Relaxed structures: Ni5In3

Biaxial strain was applied to Ni5In3 in the (010) plane. Positive strain is tensile. Indices refer to the conventional cell of the ordered crystal (Cmmm). On the tetragonal axes of the simpler crystal in which Ni and In aren't told apart, (010) is of the type {110}. The atoms and the rest of the lattice relaxed, so that the only stress is the imposed one.

Ni5In3 (Cmmm), -1.6% biaxial strain in the (010) plane, relaxed in r2SCAN:
{"group": "Cmmm", "cell": {"a": 6.867, "b": 8.146, "c": 3.922}, "sites": [["In", "2b", 0, 0.5, 0], ["In", "4j", 0, 0.2218, 0.5], ["Ni", "2a", 0, 0, 0], ["Ni", "4e", 0.25, 0.25, 0], ["Ni", "4h", 0.2367, 0.5, 0.5]]}

Ni5In3 (Cmmm), -1.6% biaxial strain in the (010) plane, relaxed in PBEsol:
{"group": "Cmmm", "cell": {"a": 6.852, "b": 8.106, "c": 3.902}, "sites": [["In", "2b", 0, 0.5, 0], ["In", "4j", 0, 0.2221, 0.5], ["Ni", "2a", 0, 0, 0], ["Ni", "4e", 0.25, 0.25, 0], ["Ni", "4h", 0.2369, 0.5, 0.5]]}

Ni5In3 (Cmmm), -1.6% biaxial strain in the (010) plane, relaxed in HSE06:
{"group": "Cmmm", "cell": {"a": 6.86, "b": 8.168, "c": 3.929}, "sites": [["In", "2b", 0, 0.5, 0], ["In", "4j", 0, 0.2199, 0.5], ["Ni", "2a", 0, 0, 0], ["Ni", "4e", 0.25, 0.25, 0], ["Ni", "4h", 0.2344, 0.5, 0.5]]}

Ni5In3 (Cmmm), -0.8% biaxial strain in the (010) plane, relaxed in r2SCAN:
{"group": "Cmmm", "cell": {"a": 6.923, "b": 8.073, "c": 3.954}, "sites": [["In", "2b", 0, 0.5, 0], ["In", "4j", 0, 0.2207, 0.5], ["Ni", "2a", 0, 0, 0], ["Ni", "4e", 0.25, 0.25, 0], ["Ni", "4h", 0.2345, 0.5, 0.5]]}

Ni5In3 (Cmmm), -0.8% biaxial strain in the (010) plane, relaxed in PBEsol:
{"group": "Cmmm", "cell": {"a": 6.907, "b": 8.033, "c": 3.933}, "sites": [["In", "2b", 0, 0.5, 0], ["In", "4j", 0, 0.2211, 0.5], ["Ni", "2a", 0, 0, 0], ["Ni", "4e", 0.25, 0.25, 0], ["Ni", "4h", 0.2348, 0.5, 0.5]]}

Ni5In3 (Cmmm), -0.8% biaxial strain in the (010) plane, relaxed in HSE06:
{"group": "Cmmm", "cell": {"a": 6.916, "b": 8.094, "c": 3.961}, "sites": [["In", "2b", 0, 0.5, 0], ["In", "4j", 0, 0.2189, 0.5], ["Ni", "2a", 0, 0, 0], ["Ni", "4e", 0.25, 0.25, 0], ["Ni", "4h", 0.2323, 0.5, 0.5]]}

Ni5In3 (Cmmm), +0.8% biaxial strain in the (010) plane, relaxed in r2SCAN:
{"group": "Cmmm", "cell": {"a": 7.035, "b": 7.926, "c": 4.018}, "sites": [["In", "2b", 0, 0.5, 0], ["In", "4j", 0, 0.2185, 0.5], ["Ni", "2a", 0, 0, 0], ["Ni", "4e", 0.25, 0.25, 0], ["Ni", "4h", 0.2306, 0.5, 0.5]]}

Ni5In3 (Cmmm), +0.8% biaxial strain in the (010) plane, relaxed in PBEsol:
{"group": "Cmmm", "cell": {"a": 7.019, "b": 7.886, "c": 3.997}, "sites": [["In", "2b", 0, 0.5, 0], ["In", "4j", 0, 0.219, 0.5], ["Ni", "2a", 0, 0, 0], ["Ni", "4e", 0.25, 0.25, 0], ["Ni", "4h", 0.231, 0.5, 0.5]]}

Ni5In3 (Cmmm), +0.8% biaxial strain in the (010) plane, relaxed in HSE06:
{"group": "Cmmm", "cell": {"a": 7.028, "b": 7.928, "c": 4.025}, "sites": [["In", "2b", 0, 0.5, 0], ["In", "4j", 0, 0.2163, 0.5], ["Ni", "2a", 0, 0, 0], ["Ni", "4e", 0.25, 0.25, 0], ["Ni", "4h", 0.2279, 0.5, 0.5]]}

Ni5In3 (Cmmm), +1.6% biaxial strain in the (010) plane, relaxed in r2SCAN (doubtful):
{"group": "Cmmm", "cell": {"a": 7.091, "b": 7.852, "c": 4.05}, "sites": [["In", "2b", 0, 0.5, 0], ["In", "4j", 0, 0.2175, 0.5], ["Ni", "2a", 0, 0, 0], ["Ni", "4e", 0.25, 0.25, 0], ["Ni", "4h", 0.2288, 0.5, 0.5]]}

Ni5In3 (Cmmm), +1.6% biaxial strain in the (010) plane, relaxed in PBEsol:
{"group": "Cmmm", "cell": {"a": 7.074, "b": 7.813, "c": 4.029}, "sites": [["In", "2b", 0, 0.5, 0], ["In", "4j", 0, 0.218, 0.5], ["Ni", "2a", 0, 0, 0], ["Ni", "4e", 0.25, 0.25, 0], ["Ni", "4h", 0.2293, 0.5, 0.5]]}

Ni5In3 (Cmmm), +1.6% biaxial strain in the (010) plane, relaxed in HSE06:
{"group": "Cmmm", "cell": {"a": 7.083, "b": 7.852, "c": 4.056}, "sites": [["In", "2b", 0, 0.5, 0], ["In", "4j", 0, 0.2152, 0.5], ["Ni", "2a", 0, 0, 0], ["Ni", "4e", 0.25, 0.25, 0], ["Ni", "4h", 0.2261, 0.5, 0.5]]}

Ni5In3 (Cmmm), +1.6% biaxial strain in the (010) plane, other dimensions held, relaxed in r2SCAN:
{"group": "Cmmm", "cell": {"a": 7.091, "b": 7.998, "c": 4.05}, "sites": [["In", "2b", 0, 0.5, 0], ["In", "4j", 0, 0.2177, 0.5], ["Ni", "2a", 0, 0, 0], ["Ni", "4e", 0.25, 0.25, 0], ["Ni", "4h", 0.2301, 0.5, 0.5]]}

Ni5In3 (Cmmm), +1.6% biaxial strain in the (010) plane, other dimensions held, relaxed in PBEsol:
{"group": "Cmmm", "cell": {"a": 7.074, "b": 7.958, "c": 4.029}, "sites": [["In", "2b", 0, 0.5, 0], ["In", "4j", 0, 0.2182, 0.5], ["Ni", "2a", 0, 0, 0], ["Ni", "4e", 0.25, 0.25, 0], ["Ni", "4h", 0.2305, 0.5, 0.5]]}

Ni5In3 (Cmmm), +1.6% biaxial strain in the (010) plane, other dimensions held, relaxed in HSE06:
{"group": "Cmmm", "cell": {"a": 7.083, "b": 8.012, "c": 4.056}, "sites": [["In", "2b", 0, 0.5, 0], ["In", "4j", 0, 0.2154, 0.5], ["Ni", "2a", 0, 0, 0], ["Ni", "4e", 0.25, 0.25, 0], ["Ni", "4h", 0.2275, 0.5, 0.5]]}
